Crystal record: Pd8AuSn2 (Immm)

The starting structure is a calculated one from the Alexandria database (agm005903980).

Method
r2SCAN: meta-GGA DFT (our DFT code), gave the structure
HSE06: hybrid DFT (our DFT code), at the r2SCAN geometry
PBEsol: plane-wave DFT (our DFT code), relaxed for itself
MACE-MPA-0: machine-learned potential, relaxed for itself

Computing times, on virtual CPUs of a shared AMD EPYC server
Method | k-points | One run
r2SCAN (our DFT code) | 8×8×8 | 1.9 min on 2 CPUs
r2SCAN (VASP) | 8×8×8 | not given
PBEsol (our DFT code) | 8×8×8 | 2.1 min on 1 CPU
r2SCAN (our DFT code, second run) | 8×8×8 | 76 s on 2 CPUs
HSE06 (our DFT code) | 8×8×8 | 89 s on 16 CPUs
MACE-MPA-0 | n/a | under 1 s on 1 CPU
One run is the wall time to compute the 11-atom cell from scratch, at fixed geometry with those k-points, plus any analysis of its bands, orbitals and charges, which differs between methods.

HSE06 tends to make a metal's bands too wide and its moments too large, so a GGA is often nearer to measurement. The density of states is a broadened average over interpolated bands, and can be 20% or more from the value at the Fermi level itself.

Structure
The crystal is orthorhombic (Immm). Its primitive cell in fractional coordinates:
a, b, c = 4.167, 7.261, 7.34 Å; α, β, γ = 119.64°, 106.49°, 90°
Pd 0 0.2905 0
Pd 0 0.7095 0
Pd 0.8459 0.8459 0.6919
Pd 0.1541 0.1541 0.3081
Pd 0.6594 0.8892 0.3188
Pd 0.3406 0.1108 0.6812
Pd 0.6594 0.4296 0.3188
Pd 0.3406 0.5704 0.6812
Sn 0.1847 0.6847 0.3694
Sn 0.8153 0.3153 0.6306
Au 0.5 0 0

Stability
At 0 K, PBEsol finds no imaginary vibration at the zone centre.

Properties
Property | r2SCAN | HSE06 | PBEsol | MACE-MPA-0
Formation energy (eV/atom) | −0.365 | n/a | −0.360 | −0.350
Volume per atom (Å³) | 16.58 | n/a | 16.21 | 17.13
Bulk modulus (GPa) | n/a | n/a | 164 | 132
Density of states within 0.4 eV of E_F (states/eV per atom) | 0.40 | 0.28 | 0.46 | n/a
Shear modulus (GPa) | n/a | n/a | 45 | 39
Debye temperature from elasticity (K) | n/a | n/a | 257 | 242
Highest phonon at Γ (cm⁻¹) | n/a | n/a | 209 | 182

It has no band gap in r2SCAN. It has none in HSE06 either.